Relaxed structures: TiNbMoGa

In TiNbMoGa, one Ga atom in 8 was replaced by Ge or Pb. All runs used one cell of 32 atoms, in which the atoms and the lattice relaxed.

TiNbMoGa (P4mm), relaxed in PBEsol:
{"group": "P4mm", "cell": {"a": 3.251, "c": 5.969}, "sites": [["Ga", "1b", 0.5, 0.5, 0.7512], ["Mo", "1b", 0.5, 0.5, 0.2407], ["Nb", "1a", 0, 0, 0.4875], ["Ti", "1a", 0, 0, 0.9995]]}

TiNbMoGa (P4mm), relaxed in r2SCAN+SOC:
{"group": "P4mm", "cell": {"a": 3.277, "c": 6.016}, "sites": [["Ga", "1b", 0.5, 0.5, 0.7509], ["Mo", "1b", 0.5, 0.5, 0.2414], ["Nb", "1a", 0, 0, 0.4874], ["Ti", "1a", 0, 0, 0.9993]]}

TiNbMoGa (P4mm), relaxed in HSE06:
{"group": "P4mm", "cell": {"a": 3.261, "c": 6.034}, "sites": [["Ga", "1b", 0.5, 0.5, 0.7502], ["Mo", "1b", 0.5, 0.5, 0.241], ["Nb", "1a", 0, 0, 0.4851], ["Ti", "1a", 0, 0, 0.0027]]}

TiNbMoGa (P4mm), relaxed in HSE12:
{"group": "P4mm", "cell": {"a": 3.257, "c": 6.039}, "sites": [["Ga", "1b", 0.5, 0.5, 0.7501], ["Mo", "1b", 0.5, 0.5, 0.241], ["Nb", "1a", 0, 0, 0.4849], ["Ti", "1a", 0, 0, 0.003]]}

Ge substituting for Ga in TiNbMoGa (P4mm), 1 in 8, relaxed in r2SCAN:
{"group": "I4mm", "cell": {"a": 9.282, "c": 11.982}, "sites": [["Ga", "2a", 0, 0, 0.8752], ["Ga", "4b", 0, 0.5, 0.3752], ["Ga", "8c", 0.2469, 0.2469, 0.8755], ["Ge", "2a", 0, 0, 0.3761], ["Mo", "2a", 0, 0, 0.1213], ["Mo", "2a", 0, 0, 0.6187], ["Mo", "4b", 0, 0.5, 0.1205], ["Mo", "8c", 0.2499, 0.2499, 0.6206], ["Nb", "8d", 0, 0.2488, 0.2455], ["Nb", "8d", 0, 0.2504, 0.7428], ["Ti", "8d", 0, 0.25, 0.0008], ["Ti", "8d", 0, 0.2505, 0.4981]]}

Ge substituting for Ga in TiNbMoGa (P4mm), 1 in 8, relaxed in PBEsol:
{"group": "I4mm", "cell": {"a": 9.211, "c": 11.889}, "sites": [["Ga", "2a", 0, 0, 0.8753], ["Ga", "4b", 0, 0.5, 0.3753], ["Ga", "8c", 0.2471, 0.2471, 0.8756], ["Ge", "2a", 0, 0, 0.3763], ["Mo", "2a", 0, 0, 0.121], ["Mo", "2a", 0, 0, 0.6185], ["Mo", "4b", 0, 0.5, 0.1203], ["Mo", "8c", 0.25, 0.25, 0.6204], ["Nb", "8d", 0, 0.2488, 0.2456], ["Nb", "8d", 0, 0.2504, 0.7429], ["Ti", "8d", 0, 0.25, 0.0008], ["Ti", "8d", 0, 0.2505, 0.4982]]}

Ge substituting for Ga in TiNbMoGa (P4mm), 1 in 8, relaxed in r2SCAN+SOC:
{"group": "I4mm", "cell": {"a": 9.28, "c": 11.988}, "sites": [["Ga", "2a", 0, 0, 0.8753], ["Ga", "4b", 0, 0.5, 0.3752], ["Ga", "8c", 0.2469, 0.2469, 0.8754], ["Ge", "2a", 0, 0, 0.3761], ["Mo", "2a", 0, 0, 0.1213], ["Mo", "2a", 0, 0, 0.6187], ["Mo", "4b", 0, 0.5, 0.1205], ["Mo", "8c", 0.2499, 0.2499, 0.6206], ["Nb", "8d", 0, 0.2488, 0.2455], ["Nb", "8d", 0, 0.2504, 0.7428], ["Ti", "8d", 0, 0.25, 0.0008], ["Ti", "8d", 0, 0.2505, 0.4982]]}

Ge substituting for Ga in TiNbMoGa (P4mm), 1 in 8, relaxed in HSE06:
{"group": "I4mm", "cell": {"a": 9.233, "c": 12.041}, "sites": [["Ga", "2a", 0, 0, 0.8749], ["Ga", "4b", 0, 0.5, 0.3748], ["Ga", "8c", 0.2465, 0.2465, 0.8751], ["Ge", "2a", 0, 0, 0.3756], ["Mo", "2a", 0, 0, 0.1213], ["Mo", "2a", 0, 0, 0.6184], ["Mo", "4b", 0, 0.5, 0.1204], ["Mo", "8c", 0.2499, 0.2499, 0.6205], ["Nb", "8d", 0, 0.2486, 0.2443], ["Nb", "8d", 0, 0.2504, 0.7414], ["Ti", "8d", 0, 0.25, 0.0028], ["Ti", "8d", 0, 0.2505, 0.4998]]}

Pb substituting for Ga in TiNbMoGa (P4mm), 1 in 8, relaxed in r2SCAN:
{"group": "I4mm", "cell": {"a": 9.309, "c": 12.133}, "sites": [["Ga", "2a", 0, 0, 0.8754], ["Ga", "4b", 0, 0.5, 0.3744], ["Ga", "8c", 0.2493, 0.2493, 0.8751], ["Mo", "2a", 0, 0, 0.1183], ["Mo", "2a", 0, 0, 0.6242], ["Mo", "4b", 0, 0.5, 0.12], ["Mo", "8c", 0.2499, 0.2499, 0.1203], ["Nb", "8d", 0, 0.2498, 0.744], ["Nb", "8d", 0, 0.254, 0.2404], ["Pb", "2a", 0, 0, 0.3785], ["Ti", "8d", 0, 0.2497, 0.9994], ["Ti", "8d", 0, 0.2568, 0.5036]]}

Pb substituting for Ga in TiNbMoGa (P4mm), 1 in 8, relaxed in PBEsol:
{"group": "I4mm", "cell": {"a": 9.236, "c": 12.042}, "sites": [["Ga", "2a", 0, 0, 0.8755], ["Ga", "4b", 0, 0.5, 0.3746], ["Ga", "8c", 0.2495, 0.2495, 0.8752], ["Mo", "2a", 0, 0, 0.1178], ["Mo", "2a", 0, 0, 0.624], ["Mo", "4b", 0, 0.5, 0.1198], ["Mo", "8c", 0.2499, 0.2499, 0.12], ["Nb", "8d", 0, 0.2499, 0.7442], ["Nb", "8d", 0, 0.2539, 0.2403], ["Pb", "2a", 0, 0, 0.3786], ["Ti", "8d", 0, 0.2498, 0.9993], ["Ti", "8d", 0, 0.2567, 0.5038]]}

Pb substituting for Ga in TiNbMoGa (P4mm), 1 in 8, relaxed in r2SCAN+SOC:
{"group": "I4mm", "cell": {"a": 9.307, "c": 12.131}, "sites": [["Ga", "2a", 0, 0, 0.8754], ["Ga", "4b", 0, 0.5, 0.3744], ["Ga", "8c", 0.2491, 0.2491, 0.8751], ["Mo", "2a", 0, 0, 0.1183], ["Mo", "2a", 0, 0, 0.624], ["Mo", "4b", 0, 0.5, 0.12], ["Mo", "8c", 0.2499, 0.2499, 0.1203], ["Nb", "8d", 0, 0.2498, 0.7439], ["Nb", "8d", 0, 0.2537, 0.2406], ["Pb", "2a", 0, 0, 0.3786], ["Ti", "8d", 0, 0.2497, 0.9995], ["Ti", "8d", 0, 0.2567, 0.5034]]}

Pb substituting for Ga in TiNbMoGa (P4mm), 1 in 8, relaxed in HSE06:
{"group": "I4mm", "cell": {"a": 9.26, "c": 12.186}, "sites": [["Ga", "2a", 0, 0, 0.875], ["Ga", "4b", 0, 0.5, 0.374], ["Ga", "8c", 0.2488, 0.2488, 0.8747], ["Mo", "2a", 0, 0, 0.1186], ["Mo", "2a", 0, 0, 0.6233], ["Mo", "4b", 0, 0.5, 0.1199], ["Mo", "8c", 0.2499, 0.2499, 0.1201], ["Nb", "8d", 0, 0.2498, 0.7425], ["Nb", "8d", 0, 0.2535, 0.2395], ["Pb", "2a", 0, 0, 0.3781], ["Ti", "8d", 0, 0.2497, 0.0014], ["Ti", "8d", 0, 0.2565, 0.5051]]}

Pb substituting for Ga in TiNbMoGa (P4mm), 1 in 8, relaxed in HSE12:
{"group": "I4mm", "cell": {"a": 9.25, "c": 12.175}, "sites": [["Ga", "2a", 0, 0, 0.875], ["Ga", "4b", 0, 0.5, 0.374], ["Ga", "8c", 0.2487, 0.2487, 0.8747], ["Mo", "2a", 0, 0, 0.1186], ["Mo", "2a", 0, 0, 0.623], ["Mo", "4b", 0, 0.5, 0.1199], ["Mo", "8c", 0.2499, 0.2499, 0.12], ["Nb", "8d", 0, 0.2498, 0.7424], ["Nb", "8d", 0, 0.2534, 0.2396], ["Pb", "2a", 0, 0, 0.378], ["Ti", "8d", 0, 0.2497, 0.0016], ["Ti", "8d", 0, 0.2564, 0.5051]]}
